Tetragonal HfGeO4 from first principles

This crystal was modelled from SnGeO4 (Pnc2; itself made from SnO2 by substitution) by replacing Sn by Hf.

PBEsol: plane-wave DFT (GPAW), gave the structure
HSE03: hybrid DFT (VASP), at the PBEsol geometry
MACE-MPA-0: machine-learned potential, relaxed for itself

Computing times, on virtual CPUs of a shared server
Method | k-points | One run
PBEsol (GPAW) | 5×6×5 | 3.5 min on 2 CPUs
SCAN (VASP) | 5×6×5 | not given
HSE03 (VASP) | 3×3×3 | not given
MACE-MPA-0 | n/a | under 1 s on 1 CPU
One run is the wall time to compute the 12-atom cell from scratch, at fixed geometry with those k-points, plus any analysis of its bands, orbitals and charges, which differs between methods.

The crystal is tetragonal (P4/nbm). Its primitive cell in POSCAR format:
HfGeO4
1.0
4.7082 0 0
0 5.0976 0
0 0 5.0976
O Ge Hf
8 2 2
Direct
0.7549 0.187 0.563
0.7549 0.813 0.937
0.2451 0.187 0.937
0.2451 0.813 0.563
0.2451 0.313 0.437
0.2451 0.687 0.063
0.7549 0.313 0.063
0.7549 0.687 0.437
0.5 0 0.75
0.5 0.5 0.25
0 0.5 0.75
0 0 0.25

Hf has 8 O at 2.19 Å; Ge has 4 O at 1.80 Å.

At 0 K, PBEsol finds no imaginary vibration at the zone centre.

Property | Method and value
Band gap (eV) | PBEsol gives 3.80, HSE03 gives 5.44
Formation energy (eV/atom) | PBEsol gives −2.630, MACE-MPA-0 gives −2.734
Volume per atom (Å³) | PBEsol gives 10.20, MACE-MPA-0 gives 10.40
Bulk modulus (GPa) | PBEsol gives 247, MACE-MPA-0 gives 230
Shear modulus (GPa) | PBEsol gives 73, MACE-MPA-0 gives 79
Debye temperature from elasticity (K) | PBEsol gives 453, MACE-MPA-0 gives 470

In PBEsol the gap is nearly direct; the valence edge is mainly O p; the conduction edge is mainly Ge s, Hf d and O p. In VASP, PBEsol gives a shear modulus of 80 GPa and a Debye temperature from elasticity of 471 K.

A sample of this composition has been made, with a cell that fits I41/a (quoted by Shwetha et al., 2014).